Crystal record: Ca2Zn5Al2 (P4/mmm)

This crystal was derived from Ca2Ag5Al2 (P4/mmm) by replacing Ag by Zn.

Structure relaxed by r2SCAN in the program VASP. Also run on that structure: the hybrid HSE06 (VASP). Relaxed separately: PBEsol (GPAW) and the machine-learned potential PET-OMAD-S.

Computing times, on virtual CPUs of a shared Intel Xeon server
Method | k-points | One run
r2SCAN (VASP) | 6×6×3 | not given
r2SCAN (GPAW) | 6×6×3 | 5.3 min on 8 CPUs
PBEsol (GPAW) | 6×6×3 | 91 s on 2 CPUs
rSCAN (VASP) | 6×6×3 | not given
HSE06 (VASP) | 8×8×4 | not given
PET-OMAD-S | n/a | under 1 s on 1 CPU
One run is the wall time to compute the 9-atom cell from scratch, at fixed geometry with those k-points, plus any analysis of its bands, orbitals and charges, which differs between methods. HSE06 (VASP) takes its exact exchange from every second k-point along each axis.

A machine-learned potential finds that this structure, once disturbed, distorts and gains at least 118 meV per atom. HSE06 tends to make a metal's bands too wide and its moments too large, so a GGA is often nearer to measurement. The density of states is a broadened average over interpolated bands, and can be 20% or more from the value at the Fermi level itself.

Property | Method and value
Formation energy (eV/atom) | r2SCAN gives −0.110, PBEsol gives −0.086, PET-OMAD-S gives −0.103
Volume per atom (Å³) | r2SCAN gives 19.63, PBEsol gives 19.20, PET-OMAD-S gives 19.08
Density of states at E_F (states/eV per atom) | r2SCAN gives 0.39, HSE06 gives 0.30, PBEsol gives 0.43
Highest phonon at Γ (cm⁻¹) | PET-OMAD-S gives 309

It has no band gap in r2SCAN. It has none in HSE06 either. Local-orbital LDA in the program SIESTA disagrees on the volume per atom, giving 17.66 Å³.

At 0 K, optPBE-vdW in the program VASP finds it unstable, with imaginary vibration at the zone centre (down to 46i cm⁻¹).

data_Ca2Zn5Al2
_symmetry_space_group_name_H-M 'P4/mmm'
_symmetry_Int_Tables_number 123
_cell_length_a 4.402
_cell_length_b 4.402
_cell_length_c 9.116
_cell_angle_alpha 90
_cell_angle_beta 90
_cell_angle_gamma 90
loop_
_atom_site_label
_atom_site_fract_x
_atom_site_fract_y
_atom_site_fract_z
Al1 0.5 0.5 0.3554
Ca1 0 0 0
Ca2 0 0 0.5
Zn1 0.5 0.5 0
Zn2 0 0.5 0.2194